Computed properties of Ta2NbW3C5 (P1)

This crystal was derived from Nb3W3C5 (Cm; itself made from Nb6C5 by substitution) by replacing 66.7% of the Nb by Ta in an ordered pattern.

Method
We optimised the atoms and lattice with plane-wave PBEsol in VASP. For comparison we relaxed it with the machine-learned potential PET-OMAD-S.

Computing times, on virtual CPUs of a shared server
Method | k-points | One run
PBEsol (VASP) | 7×7×6 | 3.3 min on 6 CPUs
PET-OMAD-S | n/a | under 1 s on 1 CPU
One run is the wall time to compute the 11-atom cell from scratch, at fixed geometry with those k-points, plus any analysis of its bands, orbitals and charges, which differs between methods.

The density of states is a broadened average over interpolated bands, and can be 20% or more from the value at the Fermi level itself. The formation energy's elemental references include diamond-cubic C. The k-mesh alone can make changes of about 3% in the density of states, so its trend here is hardly resolved.

Properties
Property | PBEsol | PET-OMAD-S
Formation energy (eV/atom) | −0.307 | −0.316
Volume per atom (Å³) | 11.41 | 11.19
Bulk modulus (GPa) | n/a | 319
Density of states within 0.4 eV of E_F (states/eV per atom) | 0.39 | n/a

It has no band gap in PBEsol, and the states at the Fermi level are mainly W d and Ta d.

Stability
At 0 K, PET-OMAD-S finds no imaginary vibration at the zone centre.

Structure
The crystal is triclinic (P1). Its primitive cell in POSCAR format:
Ta2NbW3C5
1.0
2.6872 -4.6618 -0.01
2.6851 4.6606 -0.001
-1.8149 0.0053 5.0147
C Ta Nb W
5 2 1 3
Direct
0.5045 0.5073 0.5042
0.6641 0.3335 0.998
0.3316 0.6623 0.9966
0.8374 0.1651 0.5075
0.1631 0.8331 0.5073
0.738 0.7391 0.2576
0.0818 0.4286 0.2534
0.4278 0.0836 0.2543
0.2652 0.2609 0.7349
0.5724 0.9176 0.7436
0.9142 0.5689 0.7427